Trigonal YAgO3 from first principles

YAgO3 was built from LaCuO3 (R-3c) by replacing La by Y, then replacing Cu by Ag.

Method
We optimised the atoms and lattice with plane-wave r2SCAN in VASP, keeping the symmetry. For comparison we relaxed it with PBEsol (VASP) and the machine-learned potential MACE-MPA-0.

Computing times, on virtual CPUs of a shared Intel Xeon server
Method | k-points | One run
r2SCAN (VASP) | 7×7×7 | 5.5 min on 2 CPUs
PBEsol (VASP) | 7×7×7 | 2.4 min on 1 CPU
r2SCAN+rVV10 (VASP) | 7×7×7 | 15 min on 2 CPUs
MS-B86bl (VASP) | 7×7×7 | 3 min on 6 CPUs
HSE06 (VASP) | 4×4×4 | 16 min on 16 CPUs
MACE-MPA-0 | n/a | under 1 s on 1 CPU
One run is the wall time to compute the 10-atom cell from scratch, at fixed geometry with those k-points, plus any analysis of its bands, orbitals and charges, which differs between methods.

A machine-learned potential finds that this structure, once disturbed, distorts and gains at least 94 meV per atom. Optical values are for the mean permittivity over polarisations, from direct transitions, broadened by 0.1 eV or more, and lack excitons, local fields and phonons. They have a k-mesh of their own (12×12×12), which can leave them a few per cent off. Free electrons have Gaussian fillings of 0.2 eV here, and an assumed damping of 0.1 eV. In tests on known metals, the reflectance of orange or red light was typically 5 points off, but up to 30 in coloured ones such as copper and gold. In tests on known crystals, the index and extinction at 193 nm were typically 0.1 off, and at times 0.6. The density of states is a broadened average over interpolated bands, and can be 20% or more from the value at the Fermi level itself.

Structure
The crystal is trigonal (R-3c). Its primitive cell in extended XYZ format, in Å:
10
Lattice="2.888 1.6674 4.3425 -2.888 1.6674 4.3425 0 -3.3348 4.3425" pbc="T T T"
O -0.677 1.667 7.599
O 0.677 -1.667 5.428
O -1.105 -1.42 7.599
O 1.105 1.42 5.428
O 1.783 -0.247 7.599
O -1.783 0.247 5.428
Ag 0 0 0
Ag 0 0 6.514
Y 0 0 3.257
Y 0 0 9.771

Properties
Property | r2SCAN | PBEsol | MACE-MPA-0
Formation energy (eV/atom) | −1.850 | −1.735 | −1.739
Volume per atom (Å³) | 12.55 | 12.31 | 12.98
Reflectance at 589 nm (%) | 14.9 | 21.2 | n/a
Refractive index at 589 nm | 1.58 | 2.04 | n/a
Extinction coefficient at 193 nm | 0.81 | 1.24 | n/a
Density of states at E_F (states/eV per atom) | 0.18 | 0.20 | n/a

It has no band gap in r2SCAN, and the states at the Fermi level are mainly O p and Ag d. In GPAW, PBEsol gives a reflectance at 589 nm of 17.7% (while in VASP it gives 21.2%).

Stability
At 0 K, PBEsol finds it unstable, with imaginary vibration at the zone centre (down to 144i cm⁻¹).